Relaxed structures: HfZr7N8

Biaxial strain was applied to HfZr7N8 in the (001) plane. Positive strain is tensile. Indices refer to the conventional cell of the ordered crystal (C2/m). On the cubic axes of the simpler crystal in which Zr and Hf aren't told apart, (001) is of the type {111}. The atoms and the rest of the lattice relaxed, so that the only stress is the imposed one.

HfZr7N8 (C2/m), relaxed in PBEsol (VASP):
{"group": "C2/m", "cell": {"a": 11.123, "b": 6.432, "c": 5.571, "beta": 109.39}, "sites": [["Hf", "2d", 0, 0.5, 0.5], ["N", "4i", 0.1228, 0.5, 0.2531], ["N", "4i", 0.1254, 0, 0.2506], ["N", "8j", 0.1232, 0.2545, 0.7464], ["Zr", "2c", 0, 0, 0.5], ["Zr", "4f", 0.25, 0.25, 0.5], ["Zr", "4g", 0, 0.2486, 0], ["Zr", "4i", 0.2491, 0, 0.9971]]}

HfZr7N8 (C2/m), -0.75% biaxial strain in the (001) plane, relaxed in PBEsol (VASP):
{"group": "C2/m", "cell": {"a": 11.039, "b": 6.384, "c": 5.6, "beta": 109.15}, "sites": [["Hf", "2d", 0, 0.5, 0.5], ["N", "4i", 0.123, 0.5, 0.2533], ["N", "4i", 0.1253, 0, 0.2504], ["N", "8j", 0.1232, 0.2541, 0.7464], ["Zr", "2c", 0, 0, 0.5], ["Zr", "4f", 0.25, 0.25, 0.5], ["Zr", "4g", 0, 0.249, 0], ["Zr", "4i", 0.2493, 0, 0.9975]]}

HfZr7N8 (C2/m), -1.5% biaxial strain in the (001) plane, relaxed in PBEsol (VASP):
{"group": "C2/m", "cell": {"a": 10.956, "b": 6.336, "c": 5.627, "beta": 108.92}, "sites": [["Hf", "2d", 0, 0.5, 0.5], ["N", "4i", 0.1231, 0.5, 0.2534], ["N", "4i", 0.1252, 0, 0.2503], ["N", "8j", 0.1233, 0.2539, 0.7464], ["Zr", "2c", 0, 0, 0.5], ["Zr", "4f", 0.25, 0.25, 0.5], ["Zr", "4g", 0, 0.2493, 0], ["Zr", "4i", 0.2494, 0, 0.9977]]}

HfZr7N8 (C2/m), -2.25% biaxial strain in the (001) plane, relaxed in PBEsol (VASP):
{"group": "C2/m", "cell": {"a": 10.872, "b": 6.287, "c": 5.654, "beta": 108.7}, "sites": [["Hf", "2d", 0, 0.5, 0.5], ["N", "4i", 0.1233, 0.5, 0.2535], ["N", "4i", 0.1252, 0, 0.2503], ["N", "8j", 0.1233, 0.2536, 0.7463], ["Zr", "2c", 0, 0, 0.5], ["Zr", "4f", 0.25, 0.25, 0.5], ["Zr", "4g", 0, 0.2494, 0], ["Zr", "4i", 0.2495, 0, 0.9979]]}

HfZr7N8 (C2/m), -2.25% biaxial strain in the (001) plane, relaxed in r2SCAN (VASP):
{"group": "C2/m", "cell": {"a": 10.952, "b": 6.334, "c": 5.689, "beta": 108.7}, "sites": [["Hf", "2d", 0, 0.5, 0.5], ["N", "4i", 0.1229, 0.5, 0.2542], ["N", "4i", 0.1253, 0, 0.2508], ["N", "8j", 0.1229, 0.2545, 0.7452], ["Zr", "2c", 0, 0, 0.5], ["Zr", "4f", 0.25, 0.25, 0.5], ["Zr", "4g", 0, 0.249, 0], ["Zr", "4i", 0.2493, 0, 0.9976]]}

HfZr7N8 (C2/m), -2.25% biaxial strain in the (001) plane, other dimensions held, relaxed in PBEsol (VASP):
{"group": "C2/m", "cell": {"a": 10.872, "b": 6.287, "c": 5.558, "beta": 108.98}, "sites": [["Hf", "2d", 0, 0.5, 0.5], ["N", "4i", 0.1232, 0.5, 0.2531], ["N", "4i", 0.1252, 0, 0.2502], ["N", "8j", 0.1234, 0.2538, 0.7467], ["Zr", "2c", 0, 0, 0.5], ["Zr", "4f", 0.25, 0.25, 0.5], ["Zr", "4g", 0, 0.2492, 0], ["Zr", "4i", 0.2493, 0, 0.9975]]}
